Trigonal WTe3O12 from first principles

WTe3O12 was modelled from TeO3 (R-3c) by replacing 25% of the Te by W in an ordered pattern.

Method
We optimised the atoms and lattice with plane-wave r2SCAN in VASP, keeping the symmetry. We then ran the hybrid HSE06 (VASP) on the result. For comparison we relaxed it with PBEsol (VASP).

Computing times, on virtual CPUs of a shared AMD EPYC server
Method | k-points | One run
r2SCAN (VASP) | 6×6×6 | 3.5 min on 4 CPUs
PBEsol (VASP) | 6×6×6 | 3.1 min on 2 CPUs
HSE06 (VASP) | 3×3×3 | 12 min on 8 CPUs
One run is the wall time to compute the 16-atom cell from scratch, at fixed geometry with those k-points, plus any analysis of its bands, orbitals and charges, which differs between methods.

Spin-orbit coupling is left out of the properties listed below, though the crystal holds Te and W. Optical values are for the mean permittivity over polarisations, from direct transitions, broadened by 0.1 eV or more, and lack excitons, local fields and phonons. They have a k-mesh of their own (8×8×8), which can leave them a few per cent off. For HSE06 they come from the transitions of r2SCAN, all moved by the difference between the direct gaps, which can jump by a few tenths of an eV where that gap changes its k-point or its bands. The onset of absorption is not the band gap. In tests on known crystals, it was typically 23% too low in PBEsol and 8% too low in r2SCAN, but 9% too high with the hybrid HSE06. In tests on transparent crystals, the index at 589 nm was typically 11% too high in PBEsol and 6% too high in r2SCAN, and 3 or 4% off with the hybrid HSE06.

Properties
Band gap (eV): r2SCAN gives 2.29, HSE06 gives 3.28, PBEsol gives 1.61
Formation energy (eV/atom): r2SCAN gives −1.328, PBEsol gives −1.252
Volume per atom (Å³): r2SCAN gives 11.77, PBEsol gives 11.93
Onset of strong absorption (10 per μm), in eV: r2SCAN gives 3.18, HSE06 gives 4.09, PBEsol gives 2.49
Reflectance at 589 nm (%): r2SCAN gives 17.2, HSE06 gives 14.3, PBEsol gives 24.2

In r2SCAN the gap is nearly direct in this ordered cell; the valence edge is mainly O p; the conduction edge is mainly O p and Te s. In Quantum ESPRESSO, PBEsol gives a formation energy of −1.135 eV/atom (while in VASP it gives −1.252 eV/atom).

Stability
At 0 K, the machine-learned potential MACE-MPA-0 finds no imaginary vibration in a supercell of 64 atoms.

Structure
data_WTe3O12
_symmetry_space_group_name_H-M 'R-3'
_symmetry_Int_Tables_number 148
_cell_length_a 4.99
_cell_length_b 4.99
_cell_length_c 26.188
_cell_angle_alpha 90
_cell_angle_beta 90
_cell_angle_gamma 120
loop_
_atom_site_label
_atom_site_fract_x
_atom_site_fract_y
_atom_site_fract_z
O1 0.3357 0.0542 0.0419
O2 0.0358 0.3347 0.2081
W1 0 0 0
Te1 0 0 0.5
Te2 0 0 0.249